Relaxed structures: MgPbZr2S6

Biaxial strain was applied to MgPbZr2S6 in the (100) plane. Positive strain is tensile. Indices refer to the conventional cell of the ordered crystal (Pmm2). The atoms and the rest of the lattice relaxed, so that the only stress is the imposed one.

MgPbZr2S6 (Pmm2), -1% biaxial strain in the (100) plane, relaxed in PBEsol (doubtful: the cells may differ in a second way, such as a distortion that only some of them made, so their differences needn't come from the stated change):
{"group": "Pm", "cell": {"a": 4.369, "b": 9.863, "c": 6.229, "beta": 92.08}, "sites": [["Mg", "1a", 0.0103, 0, 0.4692], ["Pb", "1b", 0.9595, 0.5, 0.0868], ["S", "1a", 0.5207, 0, 0.6467], ["S", "1b", 0.5218, 0.5, 0.431], ["S", "2c", 0.0031, 0.2343, 0.3738], ["S", "2c", 0.483, 0.3211, 0.9297], ["Zr", "2c", 0.5078, 0.2647, 0.5698]]}

MgPbZr2S6 (Pmm2), -0.5% biaxial strain in the (100) plane, relaxed in PBEsol:
{"group": "Pm", "cell": {"a": 4.345, "b": 9.913, "c": 6.259, "beta": 90.02}, "sites": [["Mg", "1a", 0.0001, 0, 0.4684], ["Pb", "1b", 0.9995, 0.5, 0.089], ["S", "1a", 0.5002, 0, 0.6468], ["S", "1b", 0.5003, 0.5, 0.4305], ["S", "2c", 0, 0.2339, 0.3736], ["S", "2c", 0.4998, 0.3227, 0.9291], ["Zr", "2c", 0.5001, 0.2654, 0.5702]]}

MgPbZr2S6 (Pmm2), +0.5% biaxial strain in the (100) plane, relaxed in PBEsol:
{"group": "Pm", "cell": {"a": 4.307, "b": 10.013, "c": 6.322, "beta": 90.02}, "sites": [["Mg", "1a", 0.0001, 0, 0.4673], ["Pb", "1b", 0.9995, 0.5, 0.0905], ["S", "1a", 0.5002, 0, 0.6471], ["S", "1b", 0.5002, 0.5, 0.4341], ["S", "2c", 0, 0.2329, 0.3731], ["S", "2c", 0.4998, 0.3242, 0.9264], ["Zr", "2c", 0.5001, 0.2662, 0.5712]]}

MgPbZr2S6 (Pmm2), +1% biaxial strain in the (100) plane, relaxed in PBEsol (doubtful: the cells may differ in a second way, such as a distortion that only some of them made, so their differences needn't come from the stated change):
{"group": "Pm", "cell": {"a": 4.289, "b": 10.062, "c": 6.355, "beta": 92.53}, "sites": [["Mg", "1a", 0.0126, 0, 0.4667], ["Pb", "1b", 0.9506, 0.5, 0.0899], ["S", "1a", 0.5254, 0, 0.6476], ["S", "1b", 0.5255, 0.5, 0.439], ["S", "2c", 0.0042, 0.2323, 0.3726], ["S", "2c", 0.4778, 0.3238, 0.924], ["Zr", "2c", 0.5108, 0.2661, 0.5719]]}

MgPbZr2S6 (Pmm2), +1% biaxial strain in the (100) plane, other dimensions held, relaxed in PBEsol:
{"group": "Pm", "cell": {"a": 4.325, "b": 10.062, "c": 6.353, "beta": 90.02}, "sites": [["Mg", "1a", 0.0008, 0, 0.4684], ["Pb", "1b", 0.9951, 0.5, 0.0911], ["S", "1a", 0.5009, 0, 0.6443], ["S", "1b", 0.5014, 0.5, 0.4336], ["S", "2c", 0.0008, 0.233, 0.3762], ["S", "2c", 0.4993, 0.3254, 0.9243], ["Zr", "2c", 0.5008, 0.2668, 0.5711]]}
